Relaxed structures: Fe6AlGaB

In Fe6AlGaB, the spins of the Fe atoms were started parallel, alternating in sign from one plane of Fe to the next, or absent. The atoms, the lattice and the sizes of the moments relaxed in each state.

Fe6AlGaB (P-6), spins ferromagnetic, relaxed in PBEsol (VASP):
{"group": "P-6", "cell": {"a": 6.352, "c": 2.824}, "sites": [["Al", "1c", "1/3", "2/3", 0], ["B", "1b", 0, 0, 0.5], ["Fe", "3j", 0.0003, 0.7625, 0], ["Fe", "3k", 0.3684, 0.0003, 0.5], ["Ga", "1e", "2/3", "1/3", 0]]}

Fe6AlGaB (P-6), spins ferromagnetic, relaxed in r2SCAN (GPAW):
{"group": "P-6", "cell": {"a": 6.462, "c": 2.905}, "sites": [["Al", "1c", "1/3", "2/3", 0], ["B", "1b", 0, 0, 0.5], ["Fe", "3j", 0.0004, 0.7606, 0], ["Fe", "3k", 0.0001, 0.3604, 0.5], ["Ga", "1e", "2/3", "1/3", 0]]}

Fe6AlGaB (P-6), spins ferromagnetic, relaxed in MS-PBEl (VASP):
{"group": "P-6", "cell": {"a": 6.395, "c": 2.914}, "sites": [["Al", "1c", "1/3", "2/3", 0], ["B", "1b", 0, 0, 0.5], ["Fe", "3j", 0.001, 0.762, 0], ["Fe", "3k", 0.3625, 0.0015, 0.5], ["Ga", "1e", "2/3", "1/3", 0]]}

Fe6AlGaB (P-6), no spin, relaxed in PBEsol (VASP):
{"group": "P-6", "cell": {"a": 6.412, "c": 2.604}, "sites": [["Al", "1c", "1/3", "2/3", 0], ["B", "1b", 0, 0, 0.5], ["Fe", "3j", 0.0013, 0.7554, 0], ["Fe", "3k", 0.3641, 0.0004, 0.5], ["Ga", "1e", "2/3", "1/3", 0]]}

Fe6AlGaB (P-6), no spin, relaxed in r2SCAN (GPAW):
{"group": "P-6", "cell": {"a": 6.437, "c": 2.63}, "sites": [["Al", "1c", "1/3", "2/3", 0], ["B", "1b", 0, 0, 0.5], ["Fe", "3j", 0.0015, 0.7581, 0], ["Fe", "3k", 0.3686, 0.0002, 0.5], ["Ga", "1e", "2/3", "1/3", 0]]}

Fe6AlGaB (P-6), no spin, relaxed in MS-PBEl (VASP):
{"group": "P-6", "cell": {"a": 6.418, "c": 2.623}, "sites": [["Al", "1c", "1/3", "2/3", 0], ["B", "1b", 0, 0, 0.5], ["Fe", "3j", 0.0021, 0.7588, 0], ["Fe", "3k", 0.3713, 0.0026, 0.5], ["Ga", "1e", "2/3", "1/3", 0]]}
